Relaxed structures: NbCo2Ni

In NbCo2Ni, every Ni atom was replaced by Ru or Pt. Each began in the structure of NbCo2Ni, and the atoms and the lattice relaxed within its symmetry.

NbCo2Ni (P4/mmm), spin-polarized, relaxed in r2SCAN (VASP):
{"group": "P4/mmm", "cell": {"a": 3.662, "c": 3.541}, "sites": [["Co", "2e", 0, 0.5, 0.5], ["Nb", "1a", 0, 0, 0], ["Ni", "1c", 0.5, 0.5, 0]]}

NbCo2Ni (P4/mmm), spin-polarized, relaxed in WC (GPAW):
{"group": "P4/mmm", "cell": {"a": 3.652, "c": 3.526}, "sites": [["Co", "2e", 0, 0.5, 0.5], ["Nb", "1a", 0, 0, 0], ["Ni", "1c", 0.5, 0.5, 0]]}

NbCo2Ni (P4/mmm), spin-polarized, relaxed in r2SCAN+rVV10 (VASP):
{"group": "P4/mmm", "cell": {"a": 3.665, "c": 3.547}, "sites": [["Co", "2e", 0, 0.5, 0.5], ["Nb", "1a", 0, 0, 0], ["Ni", "1c", 0.5, 0.5, 0]]}

NbCo2Ru (P4/mmm), relaxed in r2SCAN (VASP):
{"group": "P4/mmm", "cell": {"a": 3.702, "c": 3.701}, "sites": [["Co", "2e", 0, 0.5, 0.5], ["Nb", "1a", 0, 0, 0], ["Ru", "1c", 0.5, 0.5, 0]]}

NbCo2Ru (P4/mmm), relaxed in WC (GPAW):
{"group": "P4/mmm", "cell": {"a": 3.698, "c": 3.68}, "sites": [["Co", "2e", 0, 0.5, 0.5], ["Nb", "1a", 0, 0, 0], ["Ru", "1c", 0.5, 0.5, 0]]}

NbCo2Ru (P4/mmm), relaxed in r2SCAN+rVV10 (VASP):
{"group": "P4/mmm", "cell": {"a": 3.71, "c": 3.695}, "sites": [["Co", "2e", 0, 0.5, 0.5], ["Nb", "1a", 0, 0, 0], ["Ru", "1c", 0.5, 0.5, 0]]}

NbCo2Pt (P4/mmm), spin-polarized, relaxed in WC (GPAW):
{"group": "P4/mmm", "cell": {"a": 3.798, "c": 3.597}, "sites": [["Co", "2e", 0, 0.5, 0.5], ["Nb", "1a", 0, 0, 0], ["Pt", "1c", 0.5, 0.5, 0]]}

NbCo2Pt (P4/mmm), spin-polarized, relaxed in r2SCAN+rVV10 (VASP):
{"group": "P4/mmm", "cell": {"a": 3.816, "c": 3.626}, "sites": [["Co", "2e", 0, 0.5, 0.5], ["Nb", "1a", 0, 0, 0], ["Pt", "1c", 0.5, 0.5, 0]]}

NbCo2Pt (P4/mmm), held on the lattice of NbCo2Ni, spin-polarized, relaxed in r2SCAN (VASP):
{"group": "P4/mmm", "cell": {"a": 3.662, "c": 3.541}, "sites": [["Co", "2e", 0, 0.5, 0.5], ["Nb", "1a", 0, 0, 0], ["Pt", "1c", 0.5, 0.5, 0]]}

NbCo2Pt (P4/mmm), held on the lattice of NbCo2Ni, spin-polarized, relaxed in PBEsol (VASP):
{"group": "P4/mmm", "cell": {"a": 3.642, "c": 3.509}, "sites": [["Co", "2e", 0, 0.5, 0.5], ["Nb", "1a", 0, 0, 0], ["Pt", "1c", 0.5, 0.5, 0]]}

NbCo2Pt (P4/mmm), held on the lattice of NbCo2Ni, spin-polarized, relaxed in WC (GPAW):
{"group": "P4/mmm", "cell": {"a": 3.652, "c": 3.526}, "sites": [["Co", "2e", 0, 0.5, 0.5], ["Nb", "1a", 0, 0, 0], ["Pt", "1c", 0.5, 0.5, 0]]}

NbCo2Pt (P4/mmm), held on the lattice of NbCo2Ni, spin-polarized, relaxed in r2SCAN+rVV10 (VASP):
{"group": "P4/mmm", "cell": {"a": 3.665, "c": 3.547}, "sites": [["Co", "2e", 0, 0.5, 0.5], ["Nb", "1a", 0, 0, 0], ["Pt", "1c", 0.5, 0.5, 0]]}
